Relaxed structures: SnGe3

A uniaxial stress strained SnGe3 along [110]. Positive strain is tensile. Indices refer to the conventional cell of the ordered crystal (P-4m2). On the cubic axes of the simpler crystal in which Ge and Sn aren't told apart, [110] is of the type <100>. The atoms and the rest of the lattice relaxed, so that the only stress is the imposed one.

SnGe3 (P-4m2), -1% uniaxial strain along [110], relaxed in PBEsol (Quantum ESPRESSO):
{"group": "C222", "cell": {"a": 5.829, "b": 5.905, "c": 5.932}, "sites": [["Ge", "2c", 0, 0.5, 0.5], ["Ge", "4k", 0.25, 0.25, 0.2677], ["Sn", "2a", 0, 0, 0]]}

SnGe3 (P-4m2), +1% uniaxial strain along [110], relaxed in PBEsol (Quantum ESPRESSO):
{"group": "C222", "cell": {"a": 5.871, "b": 5.946, "c": 5.895}, "sites": [["Ge", "2c", 0, 0.5, 0.5], ["Ge", "4k", 0.25, 0.25, 0.7323], ["Sn", "2a", 0, 0, 0]]}

SnGe3 (P-4m2), +2% uniaxial strain along [110], relaxed in PBEsol (Quantum ESPRESSO):
{"group": "C222", "cell": {"a": 5.854, "b": 6.005, "c": 5.877}, "sites": [["Ge", "2c", 0, 0.5, 0.5], ["Ge", "4k", 0.25, 0.25, 0.7324], ["Sn", "2a", 0, 0, 0]]}

SnGe3 (P-4m2), +2% uniaxial strain along [110], other dimensions held, relaxed in PBEsol (Quantum ESPRESSO):
{"group": "C222", "cell": {"a": 5.887, "b": 6.005, "c": 5.913}, "sites": [["Ge", "2c", 0, 0.5, 0.5], ["Ge", "4k", 0.25, 0.25, 0.7325], ["Sn", "2a", 0, 0, 0]]}
